Relaxed structures: SrSnTeO6

In SrSnTeO6, every Sn atom was replaced by Ge or Pb. Each began in the structure of SrSnTeO6, and the atoms and the lattice relaxed within its symmetry.

SrGeTeO6 (P312), relaxed in r2SCAN:
{"group": "P312", "cell": {"a": 5.079, "c": 5.44}, "sites": [["Ge", "1d", "1/3", "2/3", 0.5], ["O", "6l", 0.004, 0.3823, 0.6978], ["Sr", "1a", 0, 0, 0], ["Te", "1f", "2/3", "1/3", 0.5]]}

SrGeTeO6 (P312), relaxed in PBEsol:
{"group": "P312", "cell": {"a": 5.092, "c": 5.411}, "sites": [["Ge", "1d", "1/3", "2/3", 0.5], ["O", "6l", 0.0044, 0.3819, 0.7007], ["Sr", "1a", 0, 0, 0], ["Te", "1f", "2/3", "1/3", 0.5]]}

SrGeTeO6 (P312), held on the lattice of SrSnTeO6, relaxed in r2SCAN:
{"group": "P312", "cell": {"a": 5.319, "c": 5.366}, "sites": [["Ge", "1d", "1/3", "2/3", 0.5], ["O", "6l", 0.002, 0.3876, 0.6984], ["Sr", "1a", 0, 0, 0], ["Te", "1f", "2/3", "1/3", 0.5]]}

SrGeTeO6 (P312), held on the lattice of SrSnTeO6, relaxed in PBEsol:
{"group": "P312", "cell": {"a": 5.326, "c": 5.341}, "sites": [["Ge", "1d", "1/3", "2/3", 0.5], ["O", "6l", 0.0024, 0.3868, 0.7011], ["Sr", "1a", 0, 0, 0], ["Te", "1f", "2/3", "1/3", 0.5]]}
